Relaxed structures: Mo3Sb7

In Mo3Sb7, every Mo atom was replaced by V or W. Each began in the structure of Mo3Sb7, and the atoms and the lattice relaxed within its symmetry.

Mo3Sb7 (Im-3m), relaxed in LDA (VASP):
{"group": "Im-3m", "cell": {"a": 9.495}, "sites": [["Mo", "12e", 0, 0, 0.3424], ["Sb", "12d", 0, 0.25, 0.5], ["Sb", "16f", 0.1613, 0.1613, 0.1613]]}

V3Sb7 (Im-3m), relaxed in PBEsol (Quantum ESPRESSO):
{"group": "Im-3m", "cell": {"a": 9.458}, "sites": [["Sb", "12d", 0, 0.25, 0.5], ["Sb", "16f", 0.1623, 0.1623, 0.1623], ["V", "12e", 0, 0, 0.3577]]}

V3Sb7 (Im-3m), relaxed in LDA (VASP):
{"group": "Im-3m", "cell": {"a": 9.404}, "sites": [["Sb", "12d", 0, 0.25, 0.5], ["Sb", "16f", 0.1622, 0.1622, 0.1622], ["V", "12e", 0, 0, 0.3576]]}

W3Sb7 (Im-3m), relaxed in PBEsol (Quantum ESPRESSO):
{"group": "Im-3m", "cell": {"a": 9.558}, "sites": [["Sb", "12d", 0, 0.25, 0.5], ["Sb", "16f", 0.1619, 0.1619, 0.1619], ["W", "12e", 0, 0, 0.3425]]}

W3Sb7 (Im-3m), relaxed in LDA (VASP):
{"group": "Im-3m", "cell": {"a": 9.515}, "sites": [["Sb", "12d", 0, 0.25, 0.5], ["Sb", "16f", 0.1618, 0.1618, 0.1618], ["W", "12e", 0, 0, 0.3423]]}

V3Sb7 (Im-3m), held on the lattice of Mo3Sb7, relaxed in r2SCAN (VASP):
{"group": "Im-3m", "cell": {"a": 9.622}, "sites": [["Sb", "12d", 0, 0.25, 0.5], ["Sb", "16f", 0.1625, 0.1625, 0.1625], ["V", "12e", 0, 0, 0.3601]]}

V3Sb7 (Im-3m), held on the lattice of Mo3Sb7, relaxed in PBEsol (Quantum ESPRESSO):
{"group": "Im-3m", "cell": {"a": 9.538}, "sites": [["Sb", "12d", 0, 0.25, 0.5], ["Sb", "16f", 0.1623, 0.1623, 0.1623], ["V", "12e", 0, 0, 0.3586]]}

V3Sb7 (Im-3m), held on the lattice of Mo3Sb7, relaxed in LDA (VASP):
{"group": "Im-3m", "cell": {"a": 9.496}, "sites": [["Sb", "12d", 0, 0.25, 0.5], ["Sb", "16f", 0.1622, 0.1622, 0.1622], ["V", "12e", 0, 0, 0.3587]]}
